Relaxed structures: BaZnF4

In BaZnF4, every Ba atom was replaced by Sr or Pb. Each began in the structure of BaZnF4, and the atoms and the lattice relaxed within its symmetry.

BaZnF4 (Cmc21), relaxed in r2SCAN+rVV10 (our DFT code):
{"group": "Cmc2_1", "cell": {"a": 4.214, "b": 14.316, "c": 5.764}, "sites": [["Ba", "4a", 0, 0.1443, 0.9659], ["F", "4a", 0, 0.0781, 0.5058], ["F", "4a", 0, 0.3002, 0.2078], ["F", "4a", 0, 0.328, 0.7293], ["F", "4a", 0, 0.4731, 0.3201], ["Zn", "4a", 0, 0.4102, 0.9996]]}

BaZnF4 (Cmc21), relaxed in AM05 (SIESTA):
{"group": "Cmc2_1", "cell": {"a": 4.211, "b": 14.578, "c": 5.902}, "sites": [["Ba", "4a", 0, 0.1472, 0.9568], ["F", "4a", 0, 0.0751, 0.52], ["F", "4a", 0, 0.3011, 0.1961], ["F", "4a", 0, 0.3338, 0.7263], ["F", "4a", 0, 0.4688, 0.3309], ["Zn", "4a", 0, 0.4132, 0.9983]]}

SrZnF4 (Cmc21), relaxed in PBEsol (our DFT code):
{"group": "Cmc2_1", "cell": {"a": 3.996, "b": 14.606, "c": 5.611}, "sites": [["F", "4a", 0, 0.0871, 0.5289], ["F", "4a", 0, 0.2963, 0.1981], ["F", "4a", 0, 0.3339, 0.7125], ["F", "4a", 0, 0.4615, 0.3516], ["Sr", "4a", 0, 0.1618, 0.9416], ["Zn", "4a", 0, 0.4156, 0.9958]]}

SrZnF4 (Cmc21), relaxed in r2SCAN+rVV10 (our DFT code):
{"group": "Cmc2_1", "cell": {"a": 4.01, "b": 14.411, "c": 5.576}, "sites": [["F", "4a", 0, 0.0847, 0.5218], ["F", "4a", 0, 0.296, 0.2004], ["F", "4a", 0, 0.3322, 0.7136], ["F", "4a", 0, 0.462, 0.3504], ["Sr", "4a", 0, 0.1588, 0.9455], ["Zn", "4a", 0, 0.4142, 0.9967]]}

SrZnF4 (Cmc21), relaxed in AM05 (SIESTA):
{"group": "Cmc2_1", "cell": {"a": 4.03, "b": 14.638, "c": 5.682}, "sites": [["F", "4a", 0, 0.0856, 0.5308], ["F", "4a", 0, 0.2968, 0.1971], ["F", "4a", 0, 0.3342, 0.7134], ["F", "4a", 0, 0.4613, 0.3504], ["Sr", "4a", 0, 0.1607, 0.9419], ["Zn", "4a", 0, 0.4155, 0.9949]]}

PbZnF4 (Cmc21), relaxed in r2SCAN (our DFT code):
{"group": "Cmc2_1", "cell": {"a": 4.088, "b": 14.655, "c": 5.565}, "sites": [["F", "4a", 0, 0.0937, 0.5055], ["F", "4a", 0, 0.2967, 0.208], ["F", "4a", 0, 0.3244, 0.7252], ["F", "4a", 0, 0.4669, 0.3353], ["Pb", "4a", 0, 0.1619, 0.9576], ["Zn", "4a", 0, 0.4145, 0.9968]]}

PbZnF4 (Cmc21), relaxed in PBEsol (our DFT code):
{"group": "Cmc2_1", "cell": {"a": 4.069, "b": 14.697, "c": 5.589}, "sites": [["F", "4a", 0, 0.093, 0.5154], ["F", "4a", 0, 0.2967, 0.2052], ["F", "4a", 0, 0.326, 0.7243], ["F", "4a", 0, 0.4653, 0.3396], ["Pb", "4a", 0, 0.1631, 0.9482], ["Zn", "4a", 0, 0.4155, 0.9957]]}

PbZnF4 (Cmc21), relaxed in r2SCAN+rVV10 (our DFT code):
{"group": "Cmc2_1", "cell": {"a": 4.087, "b": 14.525, "c": 5.498}, "sites": [["F", "4a", 0, 0.0938, 0.497], ["F", "4a", 0, 0.2961, 0.2106], ["F", "4a", 0, 0.3223, 0.7244], ["F", "4a", 0, 0.4667, 0.337], ["Pb", "4a", 0, 0.1603, 0.9627], ["Zn", "4a", 0, 0.4134, 0.9967]]}

PbZnF4 (Cmc21), relaxed in AM05 (SIESTA):
{"group": "Cmc2_1", "cell": {"a": 4.083, "b": 14.758, "c": 5.691}, "sites": [["F", "4a", 0, 0.0893, 0.5228], ["F", "4a", 0, 0.2975, 0.2007], ["F", "4a", 0, 0.3293, 0.7227], ["F", "4a", 0, 0.464, 0.3424], ["Pb", "4a", 0, 0.1611, 0.9446], ["Zn", "4a", 0, 0.4159, 0.9952]]}

SrZnF4 (Cmc21), held on the lattice of BaZnF4, relaxed in r2SCAN (our DFT code):
{"group": "Cmc2_1", "cell": {"a": 4.213, "b": 14.499, "c": 5.821}, "sites": [["F", "4a", 0, 0.0876, 0.5366], ["F", "4a", 0, 0.2976, 0.1966], ["F", "4a", 0, 0.3345, 0.7171], ["F", "4a", 0, 0.4651, 0.3424], ["Sr", "4a", 0, 0.1621, 0.9365], ["Zn", "4a", 0, 0.4148, 0.9994]]}

SrZnF4 (Cmc21), held on the lattice of BaZnF4, relaxed in PBEsol (our DFT code):
{"group": "Cmc2_1", "cell": {"a": 4.172, "b": 14.566, "c": 5.825}, "sites": [["F", "4a", 0, 0.0894, 0.5403], ["F", "4a", 0, 0.2974, 0.1961], ["F", "4a", 0, 0.3342, 0.7167], ["F", "4a", 0, 0.4643, 0.3446], ["Sr", "4a", 0, 0.1647, 0.9325], ["Zn", "4a", 0, 0.4154, 0.9982]]}

SrZnF4 (Cmc21), held on the lattice of BaZnF4, relaxed in r2SCAN+rVV10 (our DFT code):
{"group": "Cmc2_1", "cell": {"a": 4.213, "b": 14.314, "c": 5.762}, "sites": [["F", "4a", 0, 0.086, 0.5331], ["F", "4a", 0, 0.2966, 0.1986], ["F", "4a", 0, 0.3334, 0.7156], ["F", "4a", 0, 0.4645, 0.3432], ["Sr", "4a", 0, 0.16, 0.9388], ["Zn", "4a", 0, 0.4139, 0.9992]]}

SrZnF4 (Cmc21), held on the lattice of BaZnF4, relaxed in AM05 (SIESTA):
{"group": "Cmc2_1", "cell": {"a": 4.211, "b": 14.578, "c": 5.903}, "sites": [["F", "4a", 0, 0.0871, 0.5417], ["F", "4a", 0, 0.2981, 0.1934], ["F", "4a", 0, 0.3339, 0.7177], ["F", "4a", 0, 0.4636, 0.3464], ["Sr", "4a", 0, 0.1629, 0.9323], ["Zn", "4a", 0, 0.4152, 0.9971]]}
